Crystal record: CeZr3O8 (Pm-3m)

CeZr3O8 was built from CeO2 (Fm-3m) by replacing 75% of the Ce by Zr in an ordered pattern.

Method
The geometry is from PBEsol (420 eV cutoff) under symmetry constraints. Values from the machine-learned potential MACE-MPA-0 and r2SCAN follow a separate relaxation.

Computing times, on virtual CPUs of a shared Intel Xeon (Granite Rapids) server
Method | k-points | One run
PBEsol | 5×5×5 | 21 s on 1 CPU
r2SCAN | 5×5×5 | 17 s on 1 CPU
MACE-MPA-0 | n/a | 1.2 s on 1 CPU
One run is the wall time to compute the 12-atom cell from scratch, at fixed geometry with those k-points, plus any analysis of its bands, orbitals and charges, which differs between methods.

A machine-learned potential finds that this structure, once disturbed, distorts and gains at least 31 meV per atom.

Structure
The crystal is cubic (Pm-3m). Its primitive cell in extended XYZ format, in Å:
12
Lattice="0 0 5.1488 0 -5.1488 0 5.1488 0 0" pbc="T T T"
O 1.321 -3.895 1.254
O 3.828 -1.254 1.254
O 3.828 -3.895 3.895
O 1.321 -1.254 3.895
O 3.828 -1.254 3.895
O 1.321 -3.895 3.895
O 1.321 -1.254 1.254
O 3.828 -3.895 1.254
Zr 0 0 0
Zr 2.574 -2.574 0
Zr 2.574 0 2.574
Ce 0 -2.574 2.574

Ce has 8 O at 2.29 Å; Zr has 8 O at 2.21 Å.

Properties
Property | PBEsol | MACE-MPA-0 | r2SCAN
Band gap (eV) | 2.16 | n/a | 2.42
Formation energy (eV/atom) | −3.450 | −3.479 | −3.661
Volume per atom (Å³) | 11.37 | 11.96 | 11.56
Bulk modulus (GPa) | 237 | 223 | 239
Harmonic-mean hole mass (m_e) | 1.52 | n/a | 1.49
Shear modulus (GPa) | 100 | 84 | 103
Debye temperature from elasticity (K) | 577 | 534 | 586

In PBEsol the gap is nearly direct in this ordered cell; the valence edge is mainly O p; the conduction edge is mainly Ce f.

Stability
At 0 K, PBEsol finds it unstable, with imaginary vibration at the zone centre (down to 202i cm⁻¹).